Crystal record: Y2Al5N7 (R-3m)

This crystal was built from Y2Sc5N7 (R-3m; itself made from ScN by substitution) by replacing Sc by Al.

How was it computed?
VASP relaxed the cell in PBEsol, with PBE PAW potentials (N, Al, Y_sv), a 520 eV cutoff, Gaussian smearing of 0.02 eV. That geometry also served for r2SCAN (VASP). A copy was also relaxed with the machine-learned potential PET-MAD-S 1.6.

Computing times, on virtual CPUs of a shared server
Method | k-points | One run
PBEsol (VASP) | 9×9×9 | 3.4 min on 4 CPUs
r2SCAN (VASP) | 9×9×9 | 18 min on 4 CPUs
PET-MAD-S 1.6 | n/a | 1.1 s on 1 CPU
One run is the wall time to compute the 14-atom cell from scratch, at fixed geometry with those k-points, plus any analysis of its bands, orbitals and charges, which differs between methods.

What does the calculation predict?
Property | Method and value
Band gap (eV) | PBEsol gives 0.45, r2SCAN gives 0.92
Formation energy (eV/atom) | PBEsol gives −1.318, PET-MAD-S 1.6 gives −1.405
Volume per atom (Å³) | PBEsol gives 9.98, PET-MAD-S 1.6 gives 10.02
Bulk modulus (GPa) | PET-MAD-S 1.6 gives 214
Harmonic-mean electron mass (m_e) | PBEsol gives 0.390

In PBEsol the gap is indirect; the valence edge is mainly N p; the conduction edge is mainly Y d.

What is known of its stability?
At 0 K, PET-MAD-S 1.6 finds no imaginary vibration in a supercell of 56 atoms.

Where are the atoms?
The crystal is trigonal (R-3m). Its primitive cell in extended XYZ format, in Å:
14
Lattice="-3.0487 0 0 1.5244 -2.6403 0 0 -1.7602 17.3615" pbc="T T T"
N -1.524 -2.64 10.953
N -1.524 -0.88 8.681
N 0 -1.76 6.409
N -1.524 -2.64 3.428
N -1.524 -0.88 1.154
N 0 -3.52 16.208
N 0 -1.76 13.934
Al 0 -1.76 9.841
Al -1.524 -2.64 7.52
Al 0 -1.76 2.316
Al 0 0 0
Al -1.524 -2.64 15.045
Y 0 -3.52 12.443
Y -1.524 -0.88 4.918